Relaxed structures: MoRu3Al2

In MoRu3Al2, every Ru atom was replaced by Rh or Pt. Each began in the structure of MoRu3Al2, and the atoms and the lattice relaxed within its symmetry.

MoRu3Al2 (P4/mmm), relaxed in LDA (VASP):
{"group": "P4/mmm", "cell": {"a": 2.969, "c": 9.106}, "sites": [["Al", "2g", 0, 0, 0.3429], ["Mo", "1a", 0, 0, 0], ["Ru", "1d", 0.5, 0.5, 0.5], ["Ru", "2h", 0.5, 0.5, 0.1727]]}

MoRu3Al2 (P4/mmm), relaxed in HSE12s (our DFT code):
{"group": "P4/mmm", "cell": {"a": 2.998, "c": 9.004}, "sites": [["Al", "2g", 0, 0, 0.3459], ["Mo", "1a", 0, 0, 0], ["Ru", "1d", 0.5, 0.5, 0.5], ["Ru", "2h", 0.5, 0.5, 0.1677]]}

MoRu3Al2 (P4/mmm), relaxed in AM05 (SIESTA):
{"group": "P4/mmm", "cell": {"a": 2.989, "c": 9.158}, "sites": [["Al", "2g", 0, 0, 0.3423], ["Mo", "1a", 0, 0, 0], ["Ru", "1d", 0.5, 0.5, 0.5], ["Ru", "2h", 0.5, 0.5, 0.172]]}

MoRh3Al2 (P4/mmm), relaxed in LDA (VASP):
{"group": "P4/mmm", "cell": {"a": 2.84, "c": 9.865}, "sites": [["Al", "2g", 0, 0, 0.343], ["Mo", "1a", 0, 0, 0], ["Rh", "1d", 0.5, 0.5, 0.5], ["Rh", "2h", 0.5, 0.5, 0.1864]]}

MoPt3Al2 (P4/mmm), unstable to distortion according to a learned potential, relaxed in PBEsol (our DFT code):
{"group": "P4/mmm", "cell": {"a": 2.78, "c": 11.195}, "sites": [["Al", "2g", 0, 0, 0.3363], ["Mo", "1a", 0, 0, 0], ["Pt", "1d", 0.5, 0.5, 0.5], ["Pt", "2h", 0.5, 0.5, 0.1799]]}

MoPt3Al2 (P4/mmm), unstable to distortion according to a learned potential, relaxed in LDA (VASP):
{"group": "P4/mmm", "cell": {"a": 2.767, "c": 11.145}, "sites": [["Al", "2g", 0, 0, 0.3363], ["Mo", "1a", 0, 0, 0], ["Pt", "1d", 0.5, 0.5, 0.5], ["Pt", "2h", 0.5, 0.5, 0.1801]]}

MoPt3Al2 (P4/mmm), unstable to distortion according to a learned potential, relaxed in HSE12s (our DFT code):
{"group": "P4/mmm", "cell": {"a": 2.774, "c": 11.208}, "sites": [["Al", "2g", 0, 0, 0.3366], ["Mo", "1a", 0, 0, 0], ["Pt", "1d", 0.5, 0.5, 0.5], ["Pt", "2h", 0.5, 0.5, 0.1829]]}

MoPt3Al2 (P4/mmm), unstable to distortion according to a learned potential, relaxed in HSE06 (our DFT code):
{"group": "P4/mmm", "cell": {"a": 2.779, "c": 11.236}, "sites": [["Al", "2g", 0, 0, 0.3364], ["Mo", "1a", 0, 0, 0], ["Pt", "1d", 0.5, 0.5, 0.5], ["Pt", "2h", 0.5, 0.5, 0.1823]]}

MoPt3Al2 (P4/mmm), unstable to distortion according to a learned potential, relaxed in AM05 (SIESTA):
{"group": "P4/mmm", "cell": {"a": 2.786, "c": 11.131}, "sites": [["Al", "2g", 0, 0, 0.3365], ["Mo", "1a", 0, 0, 0], ["Pt", "1d", 0.5, 0.5, 0.5], ["Pt", "2h", 0.5, 0.5, 0.1793]]}

MoPt3Al2 (P4/mmm), held on the lattice of MoRu3Al2, spin-polarized, relaxed in r2SCAN (our DFT code):
{"group": "P4/mmm", "cell": {"a": 3.002, "c": 9.152}, "sites": [["Al", "2g", 0, 0, 0.3395], ["Mo", "1a", 0, 0, 0], ["Pt", "1d", 0.5, 0.5, 0.5], ["Pt", "2h", 0.5, 0.5, 0.1924]]}

MoPt3Al2 (P4/mmm), held on the lattice of MoRu3Al2, spin-polarized, relaxed in PBEsol (our DFT code):
{"group": "P4/mmm", "cell": {"a": 2.987, "c": 9.147}, "sites": [["Al", "2g", 0, 0, 0.3393], ["Mo", "1a", 0, 0, 0], ["Pt", "1d", 0.5, 0.5, 0.5], ["Pt", "2h", 0.5, 0.5, 0.1899]]}

MoPt3Al2 (P4/mmm), held on the lattice of MoRu3Al2, spin-polarized, relaxed in LDA (VASP):
{"group": "P4/mmm", "cell": {"a": 2.969, "c": 9.106}, "sites": [["Al", "2g", 0, 0, 0.3395], ["Mo", "1a", 0, 0, 0], ["Pt", "1d", 0.5, 0.5, 0.5], ["Pt", "2h", 0.5, 0.5, 0.1901]]}

MoPt3Al2 (P4/mmm), held on the lattice of MoRu3Al2, spin-polarized, relaxed in HSE12s (our DFT code):
{"group": "P4/mmm", "cell": {"a": 2.998, "c": 9.004}, "sites": [["Al", "2g", 0, 0, 0.3386], ["Mo", "1a", 0, 0, 0], ["Pt", "1d", 0.5, 0.5, 0.5], ["Pt", "2h", 0.5, 0.5, 0.1942]]}

MoPt3Al2 (P4/mmm), held on the lattice of MoRu3Al2, spin-polarized, relaxed in HSE06 (our DFT code):
{"group": "P4/mmm", "cell": {"a": 3.005, "c": 9.036}, "sites": [["Al", "2g", 0, 0, 0.3385], ["Mo", "1a", 0, 0, 0], ["Pt", "1d", 0.5, 0.5, 0.5], ["Pt", "2h", 0.5, 0.5, 0.1935]]}
